Relaxed structures: WMoSTe3

Biaxial strain was applied to WMoSTe3 in the (0001) plane. Positive strain is tensile. Indices refer to the conventional cell of the ordered crystal (P3m1). The atoms and the rest of the lattice relaxed, so that the only stress is the imposed one.

WMoSTe3 (P3m1), -2% biaxial strain in the (0001) plane, relaxed in rev-vdW-DF2 (VASP):
{"group": "P3m1", "cell": {"a": 3.372, "c": 13.748}, "sites": [["Mo", "1c", "2/3", "1/3", 0.2678], ["S", "1a", 0, 0, 0.3748], ["Te", "1a", 0, 0, 0.1292], ["Te", "1c", "2/3", "1/3", 0.6051], ["Te", "1c", "2/3", "1/3", 0.8802], ["W", "1a", 0, 0, 0.7429]]}

WMoSTe3 (P3m1), -1% biaxial strain in the (0001) plane, relaxed in rev-vdW-DF2 (VASP):
{"group": "P3m1", "cell": {"a": 3.406, "c": 13.681}, "sites": [["Mo", "1c", "2/3", "1/3", 0.2678], ["S", "1a", 0, 0, 0.3745], ["Te", "1a", 0, 0, 0.1295], ["Te", "1c", "2/3", "1/3", 0.6055], ["Te", "1c", "2/3", "1/3", 0.8798], ["W", "1a", 0, 0, 0.7429]]}

WMoSTe3 (P3m1), +1% biaxial strain in the (0001) plane, relaxed in rev-vdW-DF2 (VASP):
{"group": "P3m1", "cell": {"a": 3.475, "c": 13.547}, "sites": [["Mo", "1c", "2/3", "1/3", 0.2677], ["S", "1a", 0, 0, 0.3739], ["Te", "1a", 0, 0, 0.13], ["Te", "1c", "2/3", "1/3", 0.6063], ["Te", "1c", "2/3", "1/3", 0.8791], ["W", "1a", 0, 0, 0.743]]}

WMoSTe3 (P3m1), +2% biaxial strain in the (0001) plane, relaxed in rev-vdW-DF2 (VASP):
{"group": "P3m1", "cell": {"a": 3.51, "c": 13.484}, "sites": [["Mo", "1c", "2/3", "1/3", 0.2677], ["S", "1a", 0, 0, 0.3736], ["Te", "1a", 0, 0, 0.1302], ["Te", "1c", "2/3", "1/3", 0.6067], ["Te", "1c", "2/3", "1/3", 0.8787], ["W", "1a", 0, 0, 0.743]]}

WMoSTe3 (P3m1), +2% biaxial strain in the (0001) plane, other dimensions held, relaxed in rev-vdW-DF2 (VASP):
{"group": "P3m1", "cell": {"a": 3.51, "c": 13.617}, "sites": [["Mo", "1c", "2/3", "1/3", 0.2675], ["S", "1a", 0, 0, 0.3725], ["Te", "1a", 0, 0, 0.1313], ["Te", "1c", "2/3", "1/3", 0.608], ["Te", "1c", "2/3", "1/3", 0.8775], ["W", "1a", 0, 0, 0.743]]}
